Relaxed structures: Ge

In pure Ge, a fraction x of the Ge atoms was replaced by Si. Every composition used one cell of 8 atoms, and the atoms and the lattice relaxed.

Si3Ge5 (P-43m), relaxed in PBE (VASP):
{"group": "P-43m", "cell": {"a": 5.634}, "sites": [["Ge", "1a", 0, 0, 0], ["Ge", "4e", 0.2532, 0.2532, 0.7468], ["Si", "3c", 0, 0.5, 0.5]]}
